Relaxed structures: Ir

Films of Ir with (001) faces were cut to different thicknesses. Each has the bulk's composition, and bare surfaces. The in-plane lattice was held at the bulk's, and all atoms relaxed.

The (001) surface of Ir (Fm-3m), 5.8 Å film, relaxed in PBEsol (Quantum ESPRESSO):
3
Lattice="2.7082 0 0 0 2.7082 0 0 0 16.8344" pbc="T T F"
Ir 1.354 1.354 6.588
Ir 0 0 8.417
Ir 1.354 1.354 10.246

The (001) surface of Ir (Fm-3m), 13.4 Å film, relaxed in PBEsol (Quantum ESPRESSO):
7
Lattice="2.7082 0 0 0 2.7082 0 0 0 24.5032" pbc="T T F"
Ir 1.354 1.354 6.581
Ir 0 0 8.401
Ir 1.354 1.354 10.329
Ir 0 0 12.252
Ir 1.354 1.354 14.174
Ir 0 0 16.102
Ir 1.354 1.354 17.923

The (001) surface of Ir (Fm-3m), 17.3 Å film, relaxed in PBEsol (Quantum ESPRESSO):
9
Lattice="2.7082 0 0 0 2.7082 0 0 0 28.3376" pbc="T T F"
Ir 1.354 1.354 6.588
Ir 0 0 8.401
Ir 1.354 1.354 10.333
Ir 0 0 12.258
Ir 1.354 1.354 14.169
Ir 0 0 16.079
Ir 1.354 1.354 18.005
Ir 0 0 19.937
Ir 1.354 1.354 21.749
